Relaxed structures: Na4UO5

In Na4UO5, one U atom in 4 was replaced by V or Nb. All runs used one cell of 40 atoms, in which the atoms and the lattice relaxed.

Na4UO5 (I4/m), relaxed in PBEsol (our DFT code):
{"group": "I4/m", "cell": {"a": 7.553, "c": 4.6}, "sites": [["Na", "8h", 0.0997, 0.3039, 0.5], ["O", "2b", 0, 0, 0.5], ["O", "8h", 0.0777, 0.256, 0], ["U", "2a", 0, 0, 0]]}

Na4UO5 (I4/m), relaxed in r2SCAN (VASP):
{"group": "I4/m", "cell": {"a": 7.46, "c": 4.627}, "sites": [["Na", "8h", 0.0935, 0.3057, 0.5], ["O", "2b", 0, 0, 0.5], ["O", "8h", 0.0803, 0.2591, 0], ["U", "2a", 0, 0, 0]]}

V substituting for U in Na4UO5 (I4/m), 1 in 4, spin-polarized, relaxed in PBEsol (our DFT code):
{"group": "I4", "cell": {"a": 10.535, "c": 9.333}, "sites": [["Na", "8c", 0.0939, 0.2971, 0.4997], ["Na", "8c", 0.097, 0.8089, 0.2428], ["Na", "8c", 0.1057, 0.2963, 0.9994], ["Na", "8c", 0.1108, 0.7994, 0.7526], ["O", "2a", 0, 0, 0.2865], ["O", "2a", 0, 0, 0.7625], ["O", "4b", 0, 0.5, 0.4996], ["O", "8c", 0.0779, 0.851, 0.9955], ["O", "8c", 0.0894, 0.3306, 0.2494], ["O", "8c", 0.0908, 0.3317, 0.7497], ["O", "8c", 0.0936, 0.8296, 0.506], ["U", "2a", 0, 0, 0.5045], ["U", "4b", 0, 0.5, 0.2496], ["V", "2a", 0, 0, 0.9519]]}

V substituting for U in Na4UO5 (I4/m), 1 in 4, spin-polarized, relaxed in r2SCAN (VASP):
{"group": "I4", "cell": {"a": 10.436, "c": 9.358}, "sites": [["Na", "8c", 0.0981, 0.2989, 0.4994], ["Na", "8c", 0.1, 0.8095, 0.2423], ["Na", "8c", 0.1082, 0.2972, 0.9995], ["Na", "8c", 0.1123, 0.8007, 0.7524], ["O", "2a", 0, 0, 0.2855], ["O", "2a", 0, 0, 0.7649], ["O", "4b", 0, 0.5, 0.4997], ["O", "8c", 0.078, 0.8481, 0.9959], ["O", "8c", 0.0897, 0.3285, 0.2496], ["O", "8c", 0.0912, 0.3294, 0.7497], ["O", "8c", 0.0931, 0.8272, 0.5056], ["U", "2a", 0, 0, 0.5033], ["U", "4b", 0, 0.5, 0.2497], ["V", "2a", 0, 0, 0.9541]]}

Nb substituting for U in Na4UO5 (I4/m), 1 in 4, spin-polarized, relaxed in PBEsol (our DFT code):
{"group": "I4", "cell": {"a": 10.608, "c": 9.228}, "sites": [["Na", "8c", 0.0981, 0.8038, 0.7551], ["Na", "8c", 0.1023, 0.2959, 0.9997], ["Na", "8c", 0.1026, 0.2986, 0.4998], ["Na", "8c", 0.1068, 0.7983, 0.2484], ["Nb", "2a", 0, 0, 0.029], ["O", "2a", 0, 0, 0.238], ["O", "2a", 0, 0, 0.7324], ["O", "4b", 0, 0.5, 0.4997], ["O", "8c", 0.0857, 0.8386, 0.0003], ["O", "8c", 0.0893, 0.3324, 0.7498], ["O", "8c", 0.0897, 0.8314, 0.4979], ["O", "8c", 0.0898, 0.3324, 0.2498], ["U", "2a", 0, 0, 0.5024], ["U", "4b", 0, 0.5, 0.2497]]}

Nb substituting for U in Na4UO5 (I4/m), 1 in 4, spin-polarized, relaxed in r2SCAN (VASP) (doubtful):
{"group": "I4", "cell": {"a": 10.496, "c": 9.253}, "sites": [["Na", "8c", 0.1019, 0.8044, 0.7558], ["Na", "8c", 0.1034, 0.2962, 0.9996], ["Na", "8c", 0.1071, 0.3002, 0.5], ["Na", "8c", 0.1073, 0.7998, 0.2478], ["Nb", "2a", 0, 0, 0.0265], ["O", "2a", 0, 0, 0.2362], ["O", "2a", 0, 0, 0.7338], ["O", "4b", 0, 0.5, 0.4998], ["O", "8c", 0.086, 0.8354, 0.0003], ["O", "8c", 0.089, 0.8289, 0.4982], ["O", "8c", 0.0894, 0.3301, 0.7496], ["O", "8c", 0.0899, 0.33, 0.2501], ["U", "2a", 0, 0, 0.5031], ["U", "4b", 0, 0.5, 0.2497]]}
